Relaxed structures: WReSSe3

Biaxial strain was applied to a sheet of WReSSe3 in its plane. Positive strain is tensile. Only the atoms relaxed in the strained cells.

A sheet of WReSSe3, unstable to distortion according to a learned potential, relaxed in WC (SIESTA):
6
Lattice="5.6983 0 0 0 3.1989 0 0 0 16.3994" pbc="T T F"
Se 1.972 0 6.564
S 4.79 1.599 6.555
W 4.026 0 8.184
Re 0.803 1.599 8.185
Se 1.974 0 9.795
Se 4.794 1.599 10.039

A sheet of WReSSe3, -1.5% biaxial strain in its plane, relaxed in PBEsol (Quantum ESPRESSO):
6
Lattice="5.5627 0 0 0 3.1203 0 0 0 16.3994" pbc="T T F"
S 4.681 1.56 6.544
Se 1.921 0 6.567
W 3.913 0 8.187
Re 0.801 1.56 8.19
Se 1.925 0 9.809
Se 4.682 1.56 10.024

A sheet of WReSSe3, -1.5% biaxial strain in its plane, relaxed in WC (SIESTA):
6
Lattice="5.6121 0 0 0 3.1514 0 0 0 16.3994" pbc="T T F"
Se 1.941 0 6.538
S 4.718 1.576 6.533
W 3.961 0 8.183
Re 0.794 1.576 8.185
Se 1.944 0 9.822
Se 4.724 1.576 10.06

A sheet of WReSSe3, +1.5% biaxial strain in its plane, relaxed in PBEsol (Quantum ESPRESSO):
6
Lattice="5.7322 0 0 0 3.2153 0 0 0 16.3994" pbc="T T F"
Se 1.98 0 6.619
S 4.822 1.608 6.588
W 4.042 0 8.189
Re 0.819 1.608 8.191
Se 1.984 0 9.754
Se 4.82 1.608 9.98

A sheet of WReSSe3, +1.5% biaxial strain in its plane, relaxed in WC (SIESTA):
6
Lattice="5.7831 0 0 0 3.2474 0 0 0 16.3994" pbc="T T F"
Se 2.001 0 6.585
S 4.862 1.624 6.582
W 4.085 0 8.185
Re 0.819 1.624 8.185
Se 2.003 0 9.771
Se 4.864 1.624 10.013

A sheet of WReSSe3, +3% biaxial strain in its plane, relaxed in PBEsol (Quantum ESPRESSO):
6
Lattice="5.8169 0 0 0 3.2628 0 0 0 16.3994" pbc="T T F"
Se 2.007 0 6.638
S 4.896 1.631 6.619
W 4.096 0 8.189
Re 0.84 1.631 8.191
Se 2.011 0 9.733
Se 4.892 1.631 9.951

A sheet of WReSSe3, +3% biaxial strain in its plane, relaxed in WC (SIESTA):
6
Lattice="5.8685 0 0 0 3.2954 0 0 0 16.3994" pbc="T T F"
Se 2.028 0 6.6
S 4.937 1.648 6.617
W 4.133 0 8.185
Re 0.845 1.648 8.185
Se 2.029 0 9.754
Se 4.936 1.648 9.979
